Relaxed structures: MgLa12Al3

One point defect at a time was put into MgLa12Al3: Al vacancy (site 1 of 2); Mg-on-La antisite (site 1 of 5); La vacancy (site 4 of 5). The perfect cell has 32 atoms. Its lattice was held, and the atoms relaxed.

MgLa12Al3 (P4/mmm), relaxed in r2SCAN:
{"group": "P4/mmm", "cell": {"a": 5.025, "c": 20.059}, "sites": [["Al", "1d", 0.5, 0.5, 0.5], ["Al", "2h", 0.5, 0.5, 0.2521], ["La", "1a", 0, 0, 0], ["La", "1b", 0, 0, 0.5], ["La", "2g", 0, 0, 0.2529], ["La", "4i", 0, 0.5, 0.1312], ["La", "4i", 0, 0.5, 0.3766], ["Mg", "1c", 0.5, 0.5, 0]]}

MgLa12Al3 (P4/mmm), relaxed in PBEsol:
{"group": "P4/mmm", "cell": {"a": 4.916, "c": 19.681}, "sites": [["Al", "1d", 0.5, 0.5, 0.5], ["Al", "2h", 0.5, 0.5, 0.2521], ["La", "1a", 0, 0, 0], ["La", "1b", 0, 0, 0.5], ["La", "2g", 0, 0, 0.2531], ["La", "4i", 0, 0.5, 0.1311], ["La", "4i", 0, 0.5, 0.3766], ["Mg", "1c", 0.5, 0.5, 0]]}

A neutral Al vacancy (site 1 of 2) in MgLa12Al3 (P4/mmm), 32-atom cell, relaxed in r2SCAN:
{"group": "I4/mmm", "cell": {"a": 7.106, "c": 40.119}, "sites": [["Al", "2a", 0, 0, 0], ["Al", "4e", 0, 0, 0.1219], ["Al", "4e", 0, 0, 0.3754], ["La", "4c", 0, 0.5, 0], ["La", "4d", 0, 0.5, 0.25], ["La", "8g", 0, 0.5, 0.1226], ["La", "16m", 0.2425, 0.2425, 0.062], ["La", "16m", 0.2499, 0.2499, 0.1841], ["Mg", "4e", 0, 0, 0.2504]]}

A neutral Al vacancy (site 1 of 2) in MgLa12Al3 (P4/mmm), 32-atom cell, relaxed in PBEsol:
{"group": "I4/mmm", "cell": {"a": 6.953, "c": 39.363}, "sites": [["Al", "2a", 0, 0, 0], ["Al", "4e", 0, 0, 0.1219], ["Al", "4e", 0, 0, 0.3757], ["La", "4c", 0, 0.5, 0], ["La", "4d", 0, 0.5, 0.25], ["La", "8g", 0, 0.5, 0.1231], ["La", "16m", 0.2457, 0.2457, 0.0619], ["La", "16m", 0.2496, 0.2496, 0.1843], ["Mg", "4e", 0, 0, 0.2503]]}

A neutral Mg-on-La antisite (site 1 of 5) in MgLa12Al3 (P4/mmm), 32-atom cell, relaxed in r2SCAN:
{"group": "I4/mmm", "cell": {"a": 7.106, "c": 40.119}, "sites": [["Al", "4d", 0, 0.5, 0.25], ["Al", "8g", 0, 0.5, 0.1251], ["La", "2b", 0, 0, 0.5], ["La", "4e", 0, 0, 0.1271], ["La", "4e", 0, 0, 0.2505], ["La", "4e", 0, 0, 0.3733], ["La", "16m", 0.2405, 0.2405, 0.0644], ["La", "16m", 0.2484, 0.2484, 0.1881], ["Mg", "2a", 0, 0, 0], ["Mg", "4c", 0, 0.5, 0]]}

A neutral Mg-on-La antisite (site 1 of 5) in MgLa12Al3 (P4/mmm), 32-atom cell, relaxed in PBEsol:
{"group": "I4/mmm", "cell": {"a": 6.953, "c": 39.363}, "sites": [["Al", "4d", 0, 0.5, 0.25], ["Al", "8g", 0, 0.5, 0.125], ["La", "2b", 0, 0, 0.5], ["La", "4e", 0, 0, 0.1269], ["La", "4e", 0, 0, 0.2505], ["La", "4e", 0, 0, 0.3733], ["La", "16m", 0.2436, 0.2436, 0.0645], ["La", "16m", 0.2487, 0.2487, 0.188], ["Mg", "2a", 0, 0, 0], ["Mg", "4c", 0, 0.5, 0]]}

A neutral La vacancy (site 4 of 5) in MgLa12Al3 (P4/mmm), 32-atom cell, relaxed in r2SCAN:
31
Lattice="-5.0248 5.0248 0 -5.0248 -5.0248 0 0 5.0248 20.0594" pbc="T T T"
La -5.025 -4.75 0.205
La -5.025 -0.275 0.205
La -5.025 2.512 2.595
La -7.537 0 2.675
La -2.512 0 2.675
La -5.025 -0.209 4.843
La -5.025 5.234 4.843
Al -7.384 2.512 5.105
Al -2.666 2.512 5.105
La -7.537 0 7.433
La -2.512 0 7.433
La -5.025 -2.512 7.64
La -5.025 2.512 7.58
Al -7.523 2.512 10.009
Al -2.527 2.512 10.009
La -5.025 0.008 10.067
La -5.025 5.017 10.067
La -5.025 2.512 12.508
La -7.537 5.025 12.511
La -2.512 5.025 12.511
La -5.025 7.537 12.462
La -5.025 -0.038 14.966
Al -7.553 2.512 15.006
Al -2.497 2.512 15.006
La -5.025 5.063 14.966
La -5.025 2.512 17.292
La -5.025 7.537 17.408
La -7.537 5.025 17.544
La -2.512 5.025 17.544
Mg -7.319 7.537 20.055
Mg -2.73 7.537 20.055

A neutral La vacancy (site 4 of 5) in MgLa12Al3 (P4/mmm), 32-atom cell, relaxed in PBEsol:
31
Lattice="-4.9162 4.9162 0 -4.9162 -4.9162 0 0 4.9162 19.6815" pbc="T T T"
Mg -7.2 2.458 0.013
Mg -2.632 2.458 0.013
La -4.916 -4.686 0.179
La -4.916 -0.23 0.179
La -4.916 2.458 2.549
La -7.374 0 2.615
La -2.458 0 2.615
La -4.916 -0.209 4.766
La -4.916 5.125 4.766
Al -7.232 2.458 4.979
Al -2.601 2.458 4.979
La -7.374 0 7.32
La -2.458 0 7.32
La -4.916 2.458 7.403
La -4.916 -2.458 7.453
La -4.916 0.017 9.845
Al -7.36 2.458 9.819
Al -2.473 2.458 9.819
La -4.916 4.899 9.845
La -4.916 7.374 12.239
La -4.916 2.458 12.289
La -7.374 4.916 12.268
La -2.458 4.916 12.268
La -4.916 -0.036 14.708
Al -7.389 2.458 14.733
Al -2.443 2.458 14.733
La -4.916 4.952 14.708
La -4.916 2.458 17.037
La -4.916 7.374 17.138
La -7.374 4.916 17.18
La -2.458 4.916 17.18
